Relaxed structures: BaAgGaGe2

In BaAgGaGe2, one Ga atom in 5 was replaced by Zn or Pb. All runs used one cell of 25 atoms, in which the atoms and the lattice relaxed.

BaAgGaGe2 (I-4m2), relaxed in PBEsol (GPAW):
{"group": "I-4m2", "cell": {"a": 4.587, "c": 10.585}, "sites": [["Ag", "2d", 0, 0.5, 0.75], ["Ba", "2a", 0, 0, 0], ["Ga", "2c", 0, 0.5, 0.25], ["Ge", "4e", 0, 0, 0.3796]]}

BaAgGaGe2 (I-4m2), relaxed in BEEF-vdW (VASP):
{"group": "I-4m2", "cell": {"a": 4.715, "c": 10.869}, "sites": [["Ag", "2d", 0, 0.5, 0.75], ["Ba", "2a", 0, 0, 0], ["Ga", "2c", 0, 0.5, 0.25], ["Ge", "4e", 0, 0, 0.3818]]}

Zn substituting for Ga in BaAgGaGe2 (I-4m2), 1 in 5, relaxed in r2SCAN (VASP):
{"group": "I-4", "cell": {"a": 10.326, "c": 10.647}, "sites": [["Ag", "2c", 0, 0.5, 0.25], ["Ag", "8g", 0.0986, 0.2019, 0.7496], ["Ba", "2a", 0, 0, 0], ["Ba", "8g", 0.1, 0.6997, 0.4991], ["Ga", "8g", 0.1026, 0.1988, 0.2488], ["Ge", "4e", 0, 0, 0.3803], ["Ge", "8g", 0.0988, 0.6972, 0.8813], ["Ge", "8g", 0.1002, 0.7015, 0.1204], ["Zn", "2d", 0, 0.5, 0.75]]}

Zn substituting for Ga in BaAgGaGe2 (I-4m2), 1 in 5, relaxed in PBEsol (GPAW):
{"group": "I-4", "cell": {"a": 10.204, "c": 10.612}, "sites": [["Ag", "2c", 0, 0.5, 0.25], ["Ag", "8g", 0.0988, 0.2013, 0.7499], ["Ba", "2a", 0, 0, 0], ["Ba", "8g", 0.1002, 0.7001, 0.4991], ["Ga", "8g", 0.1028, 0.1989, 0.2489], ["Ge", "4e", 0, 0, 0.3795], ["Ge", "8g", 0.0982, 0.6957, 0.8802], ["Ge", "8g", 0.0998, 0.7014, 0.1207], ["Zn", "2d", 0, 0.5, 0.75]]}

Zn substituting for Ga in BaAgGaGe2 (I-4m2), 1 in 5, relaxed in BEEF-vdW (VASP):
{"group": "I-4", "cell": {"a": 10.49, "c": 10.909}, "sites": [["Ag", "2c", 0, 0.5, 0.25], ["Ag", "8g", 0.0988, 0.2013, 0.7498], ["Ba", "2a", 0, 0, 0], ["Ba", "8g", 0.1001, 0.6999, 0.4992], ["Ga", "8g", 0.1025, 0.199, 0.2491], ["Ge", "4e", 0, 0, 0.3819], ["Ge", "8g", 0.0987, 0.6967, 0.8828], ["Ge", "8g", 0.1, 0.7014, 0.1186], ["Zn", "2d", 0, 0.5, 0.75]]}

Pb substituting for Ga in BaAgGaGe2 (I-4m2), 1 in 5, relaxed in r2SCAN (VASP):
{"group": "I-4", "cell": {"a": 10.506, "c": 10.649}, "sites": [["Ag", "2c", 0, 0.5, 0.25], ["Ag", "8g", 0.0992, 0.2016, 0.7493], ["Ba", "2a", 0, 0, 0], ["Ba", "8g", 0.0995, 0.7003, 0.4985], ["Ga", "8g", 0.0916, 0.2008, 0.2497], ["Ge", "4e", 0, 0, 0.3804], ["Ge", "8g", 0.1057, 0.6995, 0.1227], ["Ge", "8g", 0.1093, 0.7176, 0.8846], ["Pb", "2d", 0, 0.5, 0.75]]}

Pb substituting for Ga in BaAgGaGe2 (I-4m2), 1 in 5, relaxed in PBEsol (GPAW):
{"group": "I-4", "cell": {"a": 10.385, "c": 10.602}, "sites": [["Ag", "2c", 0, 0.5, 0.25], ["Ag", "8g", 0.0997, 0.2006, 0.7494], ["Ba", "2a", 0, 0, 0], ["Ba", "8g", 0.0998, 0.7002, 0.4992], ["Ga", "8g", 0.0906, 0.2014, 0.2503], ["Ge", "4e", 0, 0, 0.3797], ["Ge", "8g", 0.1056, 0.6989, 0.1224], ["Ge", "8g", 0.1091, 0.7174, 0.8828], ["Pb", "2d", 0, 0.5, 0.75]]}

Pb substituting for Ga in BaAgGaGe2 (I-4m2), 1 in 5, relaxed in BEEF-vdW (VASP):
{"group": "I-4", "cell": {"a": 10.666, "c": 10.918}, "sites": [["Ag", "2c", 0, 0.5, 0.25], ["Ag", "8g", 0.0987, 0.2025, 0.7496], ["Ba", "2a", 0, 0, 0], ["Ba", "8g", 0.0993, 0.7004, 0.497], ["Ga", "8g", 0.0933, 0.1999, 0.2503], ["Ge", "4e", 0, 0, 0.3818], ["Ge", "8g", 0.1051, 0.7001, 0.1222], ["Ge", "8g", 0.1091, 0.7173, 0.887], ["Pb", "2d", 0, 0.5, 0.75]]}
